Relaxed structures: ScTaO4

In ScTaO4, every Sc atom was replaced by Al, V or La. Each began in the structure of ScTaO4, and the atoms and the lattice relaxed within its symmetry.

VTaO4 (Cmc21), spin-polarized, unstable to distortion according to a learned potential, relaxed in PBEsol (VASP):
{"group": "Cmc2_1", "cell": {"a": 3.516, "b": 15.972, "c": 4.876}, "sites": [["O", "4a", 0, 0.1002, 0.8836], ["O", "4a", 0, 0.2948, 0.4489], ["O", "4a", 0, 0.3182, 0.9481], ["O", "4a", 0, 0.4748, 0.9], ["Ta", "4a", 0, 0.4123, 0.2262], ["V", "4a", 0, 0.2095, 0.1598]]}
